Relaxed structures: Zr3V3C

In Zr3V3C, one C atom in 4 was replaced by B, N or Si. All runs used one cell of 28 atoms, in which the atoms and the lattice relaxed.

Zr3V3C (Fd-3m), relaxed in r2SCAN:
{"group": "Fd-3m", "origin": 2, "cell": {"a": 12.216}, "sites": [["C", "16d", 0, 0, 0.5], ["V", "16c", 0, 0, 0], ["V", "32e", 0.0493, 0.0493, 0.2007], ["Zr", "48f", 0.066, 0.375, 0.875]]}

Zr3V3C (Fd-3m), relaxed in PBEsol:
{"group": "Fd-3m", "origin": 2, "cell": {"a": 12.091}, "sites": [["C", "16d", 0, 0, 0.5], ["V", "16c", 0, 0, 0], ["V", "32e", 0.0488, 0.0488, 0.2012], ["Zr", "48f", 0.0661, 0.375, 0.875]]}

Zr3V3C (Fd-3m), relaxed in HSE06:
{"group": "Fd-3m", "origin": 2, "cell": {"a": 12.17}, "sites": [["C", "16d", 0, 0, 0.5], ["V", "16c", 0, 0, 0], ["V", "32e", 0.0502, 0.0502, 0.1998], ["Zr", "48f", 0.0659, 0.375, 0.875]]}

Zr3V3C (Fd-3m), relaxed in HISS:
{"group": "Fd-3m", "origin": 2, "cell": {"a": 12.182}, "sites": [["C", "16d", 0, 0, 0.5], ["V", "16c", 0, 0, 0], ["V", "32e", 0.0512, 0.0512, 0.1988], ["Zr", "48f", 0.0656, 0.375, 0.875]]}

B substituting for C in Zr3V3C (Fd-3m), 1 in 4, relaxed in r2SCAN:
{"group": "R-3m", "cell": {"a": 8.651, "c": 21.313}, "sites": [["B", "3b", 0, 0, 0.5], ["C", "9e", 0, 0.5, 0], ["V", "3a", 0, 0, 0], ["V", "6c", 0, 0, 0.2003], ["V", "9d", 0, 0.5, 0.5], ["V", "18h", 0.1005, 0.201, 0.0996], ["Zr", "18h", 0.0674, 0.5337, 0.105], ["Zr", "18h", 0.0785, 0.5392, 0.3549]]}

B substituting for C in Zr3V3C (Fd-3m), 1 in 4, relaxed in PBEsol:
{"group": "R-3m", "cell": {"a": 8.557, "c": 21.096}, "sites": [["B", "3b", 0, 0, 0.5], ["C", "9e", 0, 0.5, 0], ["V", "3a", 0, 0, 0], ["V", "6c", 0, 0, 0.201], ["V", "9d", 0, 0.5, 0.5], ["V", "18h", 0.1014, 0.2029, 0.0994], ["Zr", "18h", 0.0683, 0.5341, 0.1049], ["Zr", "18h", 0.0786, 0.5393, 0.3548]]}

B substituting for C in Zr3V3C (Fd-3m), 1 in 4, relaxed in HSE06:
{"group": "R-3m", "cell": {"a": 8.635, "c": 21.186}, "sites": [["B", "3b", 0, 0, 0.5], ["C", "9e", 0, 0.5, 0], ["V", "3a", 0, 0, 0], ["V", "6c", 0, 0, 0.1989], ["V", "9d", 0, 0.5, 0.5], ["V", "18h", 0.0986, 0.1972, 0.0997], ["Zr", "18h", 0.0657, 0.5328, 0.1053], ["Zr", "18h", 0.0784, 0.5392, 0.355]]}

N substituting for C in Zr3V3C (Fd-3m), 1 in 4, relaxed in r2SCAN:
{"group": "R-3m", "cell": {"a": 8.644, "c": 20.993}, "sites": [["C", "9d", 0, 0.5, 0.5], ["N", "3a", 0, 0, 0], ["V", "3b", 0, 0, 0.5], ["V", "6c", 0, 0, 0.2993], ["V", "9e", 0, 0.5, 0], ["V", "18h", 0.1015, 0.2031, 0.5999], ["Zr", "18h", 0.0789, 0.5394, 0.8553], ["Zr", "18h", 0.0823, 0.5411, 0.6054]]}

N substituting for C in Zr3V3C (Fd-3m), 1 in 4, relaxed in PBEsol:
{"group": "R-3m", "cell": {"a": 8.557, "c": 20.791}, "sites": [["C", "9d", 0, 0.5, 0.5], ["N", "3a", 0, 0, 0], ["V", "3b", 0, 0, 0.5], ["V", "6c", 0, 0, 0.2988], ["V", "9e", 0, 0.5, 0], ["V", "18h", 0.1021, 0.2042, 0.5997], ["Zr", "18h", 0.0786, 0.5393, 0.8555], ["Zr", "18h", 0.0822, 0.5411, 0.6054]]}

N substituting for C in Zr3V3C (Fd-3m), 1 in 4, relaxed in HSE06:
{"group": "R-3m", "cell": {"a": 8.611, "c": 20.904}, "sites": [["C", "9d", 0, 0.5, 0.5], ["N", "3a", 0, 0, 0], ["V", "3b", 0, 0, 0.5], ["V", "6c", 0, 0, 0.3], ["V", "9e", 0, 0.5, 0], ["V", "18h", 0.1003, 0.2007, 0.6004], ["Zr", "18h", 0.0791, 0.5395, 0.8553], ["Zr", "18h", 0.0824, 0.5412, 0.6054]]}

Si substituting for C in Zr3V3C (Fd-3m), 1 in 4, relaxed in r2SCAN:
{"group": "R-3m", "cell": {"a": 8.739, "c": 21.533}, "sites": [["C", "9e", 0, 0.5, 0], ["Si", "3b", 0, 0, 0.5], ["V", "3a", 0, 0, 0], ["V", "6c", 0, 0, 0.1987], ["V", "9d", 0, 0.5, 0.5], ["V", "18h", 0.099, 0.198, 0.0992], ["Zr", "18h", 0.0447, 0.5223, 0.104], ["Zr", "18h", 0.0772, 0.5386, 0.3523]]}

Si substituting for C in Zr3V3C (Fd-3m), 1 in 4, relaxed in PBEsol:
{"group": "R-3m", "cell": {"a": 8.643, "c": 21.318}, "sites": [["C", "9e", 0, 0.5, 0], ["Si", "3b", 0, 0, 0.5], ["V", "3a", 0, 0, 0], ["V", "6c", 0, 0, 0.1997], ["V", "9d", 0, 0.5, 0.5], ["V", "18h", 0.0999, 0.1998, 0.0988], ["Zr", "18h", 0.0449, 0.5225, 0.104], ["Zr", "18h", 0.0785, 0.5393, 0.352]]}

Si substituting for C in Zr3V3C (Fd-3m), 1 in 4, relaxed in HSE06:
{"group": "R-3m", "cell": {"a": 8.73, "c": 21.387}, "sites": [["C", "9e", 0, 0.5, 0], ["Si", "3b", 0, 0, 0.5], ["V", "3a", 0, 0, 0], ["V", "6c", 0, 0, 0.1969], ["V", "9d", 0, 0.5, 0.5], ["V", "18h", 0.0975, 0.195, 0.0993], ["Zr", "18h", 0.0435, 0.5217, 0.1043], ["Zr", "18h", 0.0768, 0.5384, 0.3521]]}

Si substituting for C in Zr3V3C (Fd-3m), 1 in 4, relaxed in HISS:
{"group": "R-3m", "cell": {"a": 8.86, "c": 20.882}, "sites": [["C", "9d", 0, 0.5, 0.5], ["Si", "3a", 0, 0, 0], ["V", "3b", 0, 0, 0.5], ["V", "6c", 0, 0, 0.3099], ["V", "9e", 0, 0.5, 0], ["V", "18h", 0.1003, 0.2006, 0.6008], ["Zr", "18h", 0.0419, 0.5209, 0.6054], ["Zr", "18h", 0.0729, 0.5364, 0.8518]]}
